Relaxed structures: RbAsF6

Films of RbAsF6 with (11-20) faces were cut to different thicknesses. Each has the bulk's composition, and bare surfaces. Indices refer to the conventional cell of the ordered crystal (R-3). The in-plane lattice was held at the bulk's, and all atoms relaxed.

RbAsF6 (R-3), relaxed in r2SCAN (VASP):
{"group": "R-3", "cell": {"a": 7.42, "c": 7.453}, "sites": [["As", "3a", 0, 0, 0], ["F", "18f", 0.0593, 0.8455, 0.1367], ["Rb", "3b", 0, 0, 0.5]]}

The (11-20) surface of RbAsF6 (R-3), 3.8 Å film, relaxed in r2SCAN (VASP):
8
Lattice="4.951 0.0356 0 -1.2587 6.4374 0 0 0 15.6774" pbc="T T F"
F 0.229 3.947 6.511
F 3.048 2.752 6.766
F 0.175 1.672 7.561
Rb 2.476 0.018 7.839
As -0.629 3.219 7.839
F 3.517 4.801 8.116
F 0.644 3.721 8.911
F 3.463 2.526 9.166

The (11-20) surface of RbAsF6 (R-3), 3.8 Å film, relaxed in PBEsol (VASP):
8
Lattice="5.0266 0.0096 0 -1.3122 6.5021 0 0 0 15.6774" pbc="T T F"
F 3.24 2.633 6.649
F 0.312 3.978 6.564
F 0.26 1.73 7.718
Rb 2.513 0.005 7.839
As -0.656 3.251 7.839
F 3.454 4.782 7.959
F 0.475 3.878 9.028
F 3.402 2.534 9.113

The (11-20) surface of RbAsF6 (R-3), 7.6 Å film, relaxed in r2SCAN (VASP):
16
Lattice="4.951 0.0356 0 -1.2587 6.4374 0 0 0 19.4717" pbc="T T F"
F 0.221 3.936 6.474
F 2.994 2.802 6.801
F 0.113 1.654 7.498
As -0.619 3.217 7.807
Rb 2.468 0.025 7.969
F 3.598 4.811 8.152
F 0.718 3.645 8.858
F 3.5 2.558 9.189
F 0.821 0.696 10.283
F 2.345 6.047 10.613
F -0.535 4.88 11.32
Rb 1.854 3.229 11.503
As 4.941 0.037 11.665
F 4.209 1.601 11.973
F 1.328 0.452 12.671
F 2.842 5.756 12.998

The (11-20) surface of RbAsF6 (R-3), 7.6 Å film, relaxed in PBEsol (VASP):
16
Lattice="5.0266 0.0096 0 -1.3122 6.5021 0 0 0 19.4717" pbc="T T F"
F 0.31 3.935 6.443
F 3.141 2.714 6.625
F 0.152 1.681 7.578
As -0.65 3.251 7.733
F 3.575 4.828 7.933
Rb 2.503 0.012 7.981
F 0.582 3.77 8.898
F 3.427 2.605 9.081
F 0.943 0.656 10.391
F 2.476 5.993 10.573
Rb 1.867 3.248 11.49
F -0.517 4.935 11.539
As 5.02 0.01 11.739
F 4.218 1.58 11.893
F 1.229 0.546 12.847
F 2.749 5.828 13.028

The (11-20) surface of RbAsF6 (R-3), 11.4 Å film, relaxed in r2SCAN (VASP):
24
Lattice="4.951 0.0356 0 -1.2587 6.4374 0 0 0 23.266" pbc="T T F"
F 0.231 3.94 6.52
F 3.004 2.811 6.84
F 0.119 1.655 7.533
Rb 2.485 0.022 7.949
As -0.611 3.218 7.854
F 3.609 4.814 8.197
F 0.726 3.64 8.904
F 3.505 2.555 9.228
F 0.837 0.689 10.264
F 2.326 6.074 10.62
F -0.57 4.871 11.288
As 0 0 11.633
Rb 1.846 3.236 11.633
F 4.262 1.602 11.978
F 1.366 0.399 12.646
F 2.855 5.784 13.002
F 0.188 3.918 14.038
F 2.966 2.833 14.362
F 0.083 1.659 15.069
Rb 1.208 6.451 15.317
As 4.303 3.255 15.412
F 3.573 4.818 15.733
F 0.688 3.662 16.426
F 3.462 2.533 16.746

The (11-20) surface of RbAsF6 (R-3), 11.4 Å film, relaxed in PBEsol (VASP):
24
Lattice="5.0266 0.0096 0 -1.3122 6.5021 0 0 0 23.266" pbc="T T F"
F 0.309 3.946 6.449
F 3.14 2.736 6.627
F 0.146 1.683 7.562
As -0.647 3.256 7.742
Rb 2.512 0.014 7.891
F 3.584 4.838 7.948
F 0.591 3.761 8.901
F 3.429 2.603 9.081
F 0.951 0.636 10.293
F 2.426 6.042 10.525
F -0.585 4.912 11.425
As 0 0 11.633
Rb 1.857 3.256 11.633
F 4.299 1.6 11.841
F 1.288 0.469 12.741
F 2.764 5.876 12.973
F 0.286 3.909 14.185
F 3.124 2.75 14.365
F 0.13 1.674 15.318
Rb 1.202 6.498 15.375
As 4.362 3.255 15.524
F 3.568 4.828 15.704
F 0.574 3.776 16.639
F 3.405 2.566 16.817
